Relaxed structures: K3CaHP2O8

One point defect at a time was put into K3CaHP2O8: Ca vacancy; H interstitial. The perfect cell has 60 atoms. Its lattice was held, and the atoms relaxed.

K3CaHP2O8 (C2/m), relaxed in LDA (SIESTA):
{"group": "C2/m", "cell": {"a": 9.689, "b": 5.583, "c": 7.221, "beta": 94.03}, "sites": [["Ca", "2c", 0, 0, 0.5], ["H", "2b", 0, 0.5, 0], ["K", "2a", 0, 0, 0], ["K", "4i", 0.1671, 0.5, 0.681], ["O", "4i", 0.1242, 0.5, 0.0272], ["O", "4i", 0.1777, 0, 0.7254], ["O", "8j", 0.1005, 0.2742, 0.3261], ["P", "4i", 0.1638, 0.5, 0.2418]]}

A neutral Ca vacancy in K3CaHP2O8 (C2/m), 60-atom cell, spin-polarized, relaxed in r2SCAN (our DFT code):
{"group": "C2", "cell": {"a": 14.79, "b": 11.451, "c": 9.878, "beta": 94.57}, "sites": [["Ca", "2a", 0, 0.5014, 0], ["Ca", "2a", 0, 0.9969, 0], ["Ca", "2b", 0, 0.7472, 0.5], ["H", "4c", 0.2479, 0.7492, 0.9598], ["H", "4c", 0.249, 0.5035, 0.4672], ["K", "4c", 0.083, 0.0171, 0.6583], ["K", "4c", 0.0843, 0.4758, 0.6504], ["K", "4c", 0.0866, 0.2481, 0.1836], ["K", "4c", 0.0962, 0.7495, 0.1619], ["K", "4c", 0.2403, 0.2522, 0.4979], ["K", "4c", 0.2495, 0.4999, 0.9924], ["O", "4c", 0.0846, 0.3588, 0.9046], ["O", "4c", 0.0854, 0.8865, 0.3967], ["O", "4c", 0.0854, 0.6393, 0.8912], ["O", "4c", 0.0855, 0.6129, 0.392], ["O", "4c", 0.0871, 0.1392, 0.9084], ["O", "4c", 0.0875, 0.8585, 0.8951], ["O", "4c", 0.0998, 0.3941, 0.3914], ["O", "4c", 0.1042, 0.1033, 0.3996], ["O", "4c", 0.1085, 0.7517, 0.6743], ["O", "4c", 0.1108, 0.9925, 0.1795], ["O", "4c", 0.1169, 0.5088, 0.1747], ["O", "4c", 0.121, 0.2468, 0.6958], ["O", "4c", 0.2314, 0.7472, 0.8562], ["O", "4c", 0.233, 0.2517, 0.8956], ["O", "4c", 0.2371, 0.9791, 0.3697], ["O", "4c", 0.2377, 0.5196, 0.3673], ["P", "4c", 0.1234, 0.7492, 0.8277], ["P", "4c", 0.1297, 0.5068, 0.3296], ["P", "4c", 0.1306, 0.2491, 0.8511], ["P", "4c", 0.134, 0.9896, 0.3335]]}

A neutral Ca vacancy in K3CaHP2O8 (C2/m), 60-atom cell, spin-polarized, relaxed in PBEsol (our DFT code):
{"group": "C2", "cell": {"a": 14.783, "b": 11.434, "c": 9.865, "beta": 94.42}, "sites": [["Ca", "2a", 0, 0.5025, 0], ["Ca", "2a", 0, 0.9961, 0], ["Ca", "2b", 0, 0.7479, 0.5], ["H", "4c", 0.2486, 0.5006, 0.4766], ["H", "4c", 0.249, 0.7501, 0.9676], ["K", "4c", 0.0828, 0.0205, 0.6554], ["K", "4c", 0.085, 0.4754, 0.6511], ["K", "4c", 0.0864, 0.2481, 0.1849], ["K", "4c", 0.0965, 0.7499, 0.1612], ["K", "4c", 0.2368, 0.2502, 0.4988], ["K", "4c", 0.2496, 0.4999, 0.9948], ["O", "4c", 0.0823, 0.8858, 0.3946], ["O", "4c", 0.0841, 0.6138, 0.3925], ["O", "4c", 0.0847, 0.3598, 0.9078], ["O", "4c", 0.0852, 0.6392, 0.8919], ["O", "4c", 0.0855, 0.8594, 0.8931], ["O", "4c", 0.0856, 0.1391, 0.9089], ["O", "4c", 0.0979, 0.3944, 0.3912], ["O", "4c", 0.1006, 0.103, 0.3966], ["O", "4c", 0.1087, 0.7502, 0.6725], ["O", "4c", 0.1145, 0.9906, 0.1774], ["O", "4c", 0.1178, 0.5102, 0.1745], ["O", "4c", 0.1203, 0.2483, 0.6966], ["O", "4c", 0.2315, 0.7493, 0.8569], ["O", "4c", 0.2334, 0.2507, 0.9], ["O", "4c", 0.2368, 0.975, 0.3755], ["O", "4c", 0.2374, 0.5198, 0.3721], ["P", "4c", 0.1243, 0.7495, 0.8271], ["P", "4c", 0.1304, 0.5077, 0.3306], ["P", "4c", 0.1307, 0.2496, 0.8518], ["P", "4c", 0.1339, 0.9892, 0.3337]]}

A neutral Ca vacancy in K3CaHP2O8 (C2/m), 60-atom cell, spin-polarized, relaxed in r2SCAN+rVV10 (our DFT code):
{"group": "C2", "cell": {"a": 14.693, "b": 11.387, "c": 9.829, "beta": 94.42}, "sites": [["Ca", "2a", 0, 0.5013, 0], ["Ca", "2a", 0, 0.9972, 0], ["Ca", "2b", 0, 0.747, 0.5], ["H", "4c", 0.2484, 0.749, 0.9613], ["H", "4c", 0.2498, 0.503, 0.4676], ["K", "4c", 0.0823, 0.0164, 0.6588], ["K", "4c", 0.0836, 0.4766, 0.6505], ["K", "4c", 0.0858, 0.248, 0.1829], ["K", "4c", 0.0948, 0.7496, 0.1619], ["K", "4c", 0.2412, 0.2521, 0.4978], ["K", "4c", 0.2496, 0.4998, 0.9917], ["O", "4c", 0.0851, 0.3593, 0.9039], ["O", "4c", 0.0855, 0.6388, 0.8904], ["O", "4c", 0.086, 0.8862, 0.3972], ["O", "4c", 0.0864, 0.6131, 0.3922], ["O", "4c", 0.0881, 0.1387, 0.9083], ["O", "4c", 0.0884, 0.8591, 0.8956], ["O", "4c", 0.0996, 0.3931, 0.3918], ["O", "4c", 0.104, 0.1043, 0.4007], ["O", "4c", 0.1096, 0.7526, 0.6733], ["O", "4c", 0.1105, 0.9935, 0.179], ["O", "4c", 0.1174, 0.508, 0.1739], ["O", "4c", 0.1207, 0.2468, 0.6936], ["O", "4c", 0.2329, 0.7465, 0.8567], ["O", "4c", 0.2345, 0.2525, 0.8933], ["O", "4c", 0.2381, 0.9806, 0.3689], ["O", "4c", 0.239, 0.518, 0.3667], ["P", "4c", 0.1244, 0.7492, 0.8274], ["P", "4c", 0.1304, 0.5059, 0.3294], ["P", "4c", 0.1313, 0.2492, 0.8496], ["P", "4c", 0.1343, 0.9903, 0.3336]]}

A neutral Ca vacancy in K3CaHP2O8 (C2/m), 60-atom cell, spin-polarized, relaxed in LDA (SIESTA):
{"group": "C2", "cell": {"a": 14.442, "b": 11.165, "c": 9.689, "beta": 94.03}, "sites": [["Ca", "2a", 0, 0.5021, 0], ["Ca", "2a", 0, 0.9965, 0], ["Ca", "2b", 0, 0.7488, 0.5], ["H", "4c", 0.2489, 0.2487, 0.021], ["H", "4c", 0.2498, 0.4992, 0.4919], ["K", "4c", 0.0823, 0.0179, 0.6553], ["K", "4c", 0.0829, 0.4794, 0.6535], ["K", "4c", 0.085, 0.249, 0.1814], ["K", "4c", 0.0913, 0.7496, 0.1614], ["K", "4c", 0.2404, 0.2497, 0.4964], ["K", "4c", 0.2497, 0.4999, 0.9963], ["O", "4c", 0.0843, 0.8847, 0.3951], ["O", "4c", 0.0852, 0.6148, 0.3938], ["O", "4c", 0.0861, 0.637, 0.891], ["O", "4c", 0.0869, 0.3619, 0.9062], ["O", "4c", 0.0879, 0.1368, 0.9074], ["O", "4c", 0.0888, 0.8618, 0.8943], ["O", "4c", 0.097, 0.3909, 0.3943], ["O", "4c", 0.0987, 0.1078, 0.3965], ["O", "4c", 0.1117, 0.7515, 0.6691], ["O", "4c", 0.1166, 0.9921, 0.1742], ["O", "4c", 0.1189, 0.5074, 0.1729], ["O", "4c", 0.122, 0.2487, 0.6894], ["O", "4c", 0.2371, 0.7465, 0.858], ["O", "4c", 0.2385, 0.2506, 0.8955], ["O", "4c", 0.2407, 0.9799, 0.3757], ["O", "4c", 0.2408, 0.5167, 0.3753], ["P", "4c", 0.129, 0.7493, 0.8264], ["P", "4c", 0.133, 0.2494, 0.8465], ["P", "4c", 0.1336, 0.5056, 0.3318], ["P", "4c", 0.1348, 0.9925, 0.333]]}
